Computed properties of Al5InGa6O18 (P1)

This crystal was built from InGaS3 (P61) by replacing S by O, then replacing 83.3% of the In by Al in an ordered pattern.

r2SCAN: meta-GGA DFT (VASP), gave the structure
HSE06: hybrid DFT (VASP), at the r2SCAN geometry

Computing times, on virtual CPUs of a shared Intel Xeon server
Method | k-points | One run
r2SCAN (VASP) | 4×4×1 | 4.4 min on 6 CPUs
HSE06 (VASP) | 2×2×1 | 9 min on 12 CPUs
HSEsol (VASP) | 2×2×1 | 6.9 min on 12 CPUs
One run is the wall time to compute the 30-atom cell from scratch, at fixed geometry with those k-points, plus any analysis of its bands, orbitals and charges, which differs between methods.

Optical values are for the mean permittivity over polarisations, from direct transitions, broadened by 0.1 eV or more, and lack excitons, local fields and phonons. They have a k-mesh of their own (6×6×2), which can leave them a few per cent off. For HSE06 they come from the transitions of r2SCAN, all moved by the difference between the direct gaps, which can jump by a few tenths of an eV where that gap changes its k-point or its bands. The onset of absorption is not the band gap. In tests on known crystals, it was typically 23% too low in PBEsol and 8% too low in r2SCAN, but 9% too high with the hybrid HSE06.

The crystal is triclinic (P1). Its primitive cell in fractional coordinates:
a, b, c = 5.698, 5.671, 14.248 Å; α, β, γ = 90.59°, 88.47°, 120.29°
O 0.9218 0.5545 0.0059
O 0.3564 0.9261 0.1662
O 0.4351 0.3644 0.3405
O 0.0521 0.3881 0.5129
O 0.6519 0.0727 0.6804
O 0.5656 0.6321 0.8428
O 0.0626 0.7851 0.3533
O 0.3508 0.1214 0.5442
O 0.2265 0.2957 0.7082
O 0.9222 0.2094 0.8712
O 0.7032 0.912 0.0335
O 0.7698 0.6974 0.1967
O 0.9831 0.2969 0.1357
O 0.6742 0.993 0.296
O 0.6679 0.7258 0.4622
O 0.0361 0.7034 0.6525
O 0.3217 0.0132 0.8104
O 0.298 0.3051 0.9731
Ga 0.9891 0.3565 0.6446
Ga 0.6188 0.968 0.8086
Ga 0.6426 0.6058 0.9701
Ga 0.0201 0.6389 0.1339
Ga 0.3759 0.0364 0.2933
Ga 0.3604 0.3891 0.4709
Al 0.9672 0.2544 0.0012
Al 0.6997 0.9634 0.1628
Al 0.7241 0.7176 0.3279
Al 0.3159 0.0414 0.6746
Al 0.263 0.2873 0.8384
In 0.0243 0.7446 0.5019

Its r2SCAN energy of mixing from InGaO3 and AlGaO3 in the P61 structure is +9 meV/atom.

Property | Method and value
Band gap (eV) | r2SCAN gives 3.52, HSE06 gives 4.68
Formation energy (eV/atom) | r2SCAN gives −2.480
Volume per atom (Å³) | r2SCAN gives 13.25
Onset of strong absorption (10 per μm), in eV | r2SCAN gives 4.96, HSE06 gives 5.89

In r2SCAN the gap is indirect; the valence edge is mainly O p.